Relaxed structures: Ti4NiGaN2

A uniaxial stress strained Ti4NiGaN2 along [1-100]. Positive strain is tensile. The atoms and the rest of the lattice relaxed, so that the only stress is the imposed one.

Ti4NiGaN2 (P-6m2), relaxed in PBEsol (Quantum ESPRESSO):
{"group": "P-6m2", "cell": {"a": 2.949, "c": 12.862}, "sites": [["Ga", "1d", "1/3", "2/3", 0.5], ["N", "2i", "2/3", "1/3", 0.2424], ["Ni", "1a", 0, 0, 0], ["Ti", "2g", 0, 0, 0.3317], ["Ti", "2h", "1/3", "2/3", 0.1509]]}

Ti4NiGaN2 (P-6m2), -0.5% uniaxial strain along [1-100], relaxed in r2SCAN (VASP):
{"group": "Amm2", "cell": {"a": 12.959, "b": 2.978, "c": 5.123}, "sites": [["Ga", "2b", 0.5, 0, 0.335], ["N", "4c", 0.2424, 0, 0.6671], ["Ni", "2a", 0, 0, 0.9954], ["Ti", "4c", 0.1503, 0, 0.334], ["Ti", "4c", 0.3326, 0, 0.0004]]}

Ti4NiGaN2 (P-6m2), -0.5% uniaxial strain along [1-100], relaxed in PBEsol (Quantum ESPRESSO):
{"group": "Amm2", "cell": {"a": 12.879, "b": 2.953, "c": 5.082}, "sites": [["Ga", "2b", 0.5, 0, 0.3348], ["N", "4c", 0.2424, 0, 0.667], ["Ni", "2a", 0, 0, 0.9962], ["Ti", "4c", 0.151, 0, 0.3337], ["Ti", "4c", 0.3318, 0, 0.0005]]}

Ti4NiGaN2 (P-6m2), -1% uniaxial strain along [1-100], relaxed in r2SCAN (VASP):
{"group": "Amm2", "cell": {"a": 12.973, "b": 2.983, "c": 5.097}, "sites": [["Ga", "2b", 0.5, 0, 0.3367], ["N", "4c", 0.2424, 0, 0.6675], ["Ni", "2a", 0, 0, 0.9907], ["Ti", "4c", 0.1503, 0, 0.3346], ["Ti", "4c", 0.3326, 0, 0.0009]]}

Ti4NiGaN2 (P-6m2), -1.5% uniaxial strain along [1-100], relaxed in r2SCAN (VASP):
{"group": "Amm2", "cell": {"a": 12.987, "b": 2.989, "c": 5.071}, "sites": [["Ga", "2b", 0.5, 0, 0.3379], ["N", "4c", 0.2424, 0, 0.6679], ["Ni", "2a", 0, 0, 0.9861], ["Ti", "4c", 0.1502, 0, 0.3353], ["Ti", "4c", 0.3326, 0, 0.0014]]}

Ti4NiGaN2 (P-6m2), -1.5% uniaxial strain along [1-100], relaxed in PBEsol (Quantum ESPRESSO):
{"group": "Amm2", "cell": {"a": 12.912, "b": 2.962, "c": 5.031}, "sites": [["Ga", "2b", 0.5, 0, 0.3379], ["N", "4c", 0.2424, 0, 0.6677], ["Ni", "2a", 0, 0, 0.9886], ["Ti", "4c", 0.151, 0, 0.3343], ["Ti", "4c", 0.3319, 0, 0.0015]]}

Ti4NiGaN2 (P-6m2), -1.5% uniaxial strain along [1-100], other dimensions held, relaxed in r2SCAN (VASP):
{"group": "Amm2", "cell": {"a": 12.946, "b": 2.973, "c": 5.071}, "sites": [["Ga", "2b", 0.5, 0, 0.3371], ["N", "4c", 0.2424, 0, 0.6677], ["Ni", "2a", 0, 0, 0.9889], ["Ti", "4c", 0.1501, 0, 0.3348], ["Ti", "4c", 0.3329, 0, 0.0011]]}

Ti4NiGaN2 (P-6m2), -1.5% uniaxial strain along [1-100], other dimensions held, relaxed in PBEsol (Quantum ESPRESSO):
{"group": "Amm2", "cell": {"a": 12.863, "b": 2.949, "c": 5.031}, "sites": [["Ga", "2b", 0.5, 0, 0.3369], ["N", "4c", 0.2424, 0, 0.6674], ["Ni", "2a", 0, 0, 0.9914], ["Ti", "4c", 0.1508, 0, 0.334], ["Ti", "4c", 0.3322, 0, 0.0011]]}
